Relaxed structures: FeCN2

In FeCN2, every Fe atom was replaced by Mn, Co or Ni. Each began in the structure of FeCN2, and the atoms and the lattice relaxed within its symmetry.

FeCN2 (P-6m2), spin-polarized, relaxed in PBEsol (Quantum ESPRESSO):
{"group": "P-6m2", "cell": {"a": 3.041, "c": 9.648}, "sites": [["C", "1b", 0, 0, 0.5], ["C", "1c", "1/3", "2/3", 0], ["Fe", "2i", "2/3", "1/3", 0.2485], ["N", "2g", 0, 0, 0.372], ["N", "2h", "1/3", "2/3", 0.1284]]}

CoCN2 (P63/mmc), relaxed in PBEsol (Quantum ESPRESSO):
{"group": "P6_3/mmc", "cell": {"a": 2.933, "c": 9.162}, "sites": [["C", "2c", "1/3", "2/3", 0.25], ["Co", "2a", 0, 0, 0], ["N", "4f", "1/3", "2/3", 0.1144]]}

NiCN2 (P63/mmc), relaxed in PBEsol (Quantum ESPRESSO):
{"group": "P6_3/mmc", "cell": {"a": 3.016, "c": 9.136}, "sites": [["C", "2d", "1/3", "2/3", 0.75], ["N", "4f", "1/3", "2/3", 0.614], ["Ni", "2a", 0, 0, 0]]}

MnCN2 (P-6m2), held on the lattice of FeCN2, spin-polarized, relaxed in PBEsol (Quantum ESPRESSO):
{"group": "P-6m2", "cell": {"a": 3.041, "c": 9.648}, "sites": [["C", "1a", 0, 0, 0], ["C", "1d", "1/3", "2/3", 0.5], ["Mn", "2i", "2/3", "1/3", 0.2515], ["N", "2g", 0, 0, 0.1289], ["N", "2h", "1/3", "2/3", 0.371]]}
